Relaxed structures: Ho2CN2O2

Hydrostatic pressure was applied to Ho2CN2O2. The atoms and the lattice relaxed at each pressure.

Ho2CN2O2 (P-3m1), spin-polarized, relaxed in r2SCAN (VASP):
{"group": "P-3m1", "cell": {"a": 3.701, "c": 8.149}, "sites": [["C", "1a", 0, 0, 0], ["Ho", "2d", "1/3", "2/3", 0.3219], ["N", "2c", 0, 0, 0.1509], ["O", "2d", "1/3", "2/3", 0.6025]]}

Ho2CN2O2 (P-3m1), at 5 GPa, spin-polarized, relaxed in PBEsol (our DFT code):
{"group": "P-3m1", "cell": {"a": 3.63, "c": 8.011}, "sites": [["C", "1a", 0, 0, 0], ["Ho", "2d", "1/3", "2/3", 0.3208], ["N", "2c", 0, 0, 0.1534], ["O", "2d", "1/3", "2/3", 0.6019]]}

Ho2CN2O2 (P-3m1), at 5 GPa, spin-polarized, relaxed in r2SCAN (VASP):
{"group": "P-3m1", "cell": {"a": 3.655, "c": 8.077}, "sites": [["C", "1a", 0, 0, 0], ["Ho", "2d", "1/3", "2/3", 0.3208], ["N", "2c", 0, 0, 0.1518], ["O", "2d", "1/3", "2/3", 0.6024]]}

Ho2CN2O2 (P-3m1), at 10 GPa, spin-polarized, relaxed in PBEsol (our DFT code):
{"group": "P-3m1", "cell": {"a": 3.587, "c": 7.947}, "sites": [["C", "1a", 0, 0, 0], ["Ho", "2d", "1/3", "2/3", 0.3199], ["N", "2c", 0, 0, 0.1542], ["O", "2d", "1/3", "2/3", 0.6016]]}

Ho2CN2O2 (P-3m1), at 10 GPa, spin-polarized, relaxed in r2SCAN (VASP):
{"group": "P-3m1", "cell": {"a": 3.613, "c": 8.013}, "sites": [["C", "1a", 0, 0, 0], ["Ho", "2d", "1/3", "2/3", 0.3199], ["N", "2c", 0, 0, 0.1526], ["O", "2d", "1/3", "2/3", 0.6021]]}

Ho2CN2O2 (P-3m1), at 20 GPa, spin-polarized, relaxed in PBEsol (our DFT code):
{"group": "P-3m1", "cell": {"a": 3.514, "c": 7.853}, "sites": [["C", "1a", 0, 0, 0], ["Ho", "2d", "1/3", "2/3", 0.3188], ["N", "2c", 0, 0, 0.1553], ["O", "2d", "1/3", "2/3", 0.6001]]}

Ho2CN2O2 (P-3m1), at 20 GPa, spin-polarized, relaxed in r2SCAN (VASP):
{"group": "P-3m1", "cell": {"a": 3.545, "c": 7.904}, "sites": [["C", "1a", 0, 0, 0], ["Ho", "2d", "1/3", "2/3", 0.3184], ["N", "2c", 0, 0, 0.1538], ["O", "2d", "1/3", "2/3", 0.6014]]}
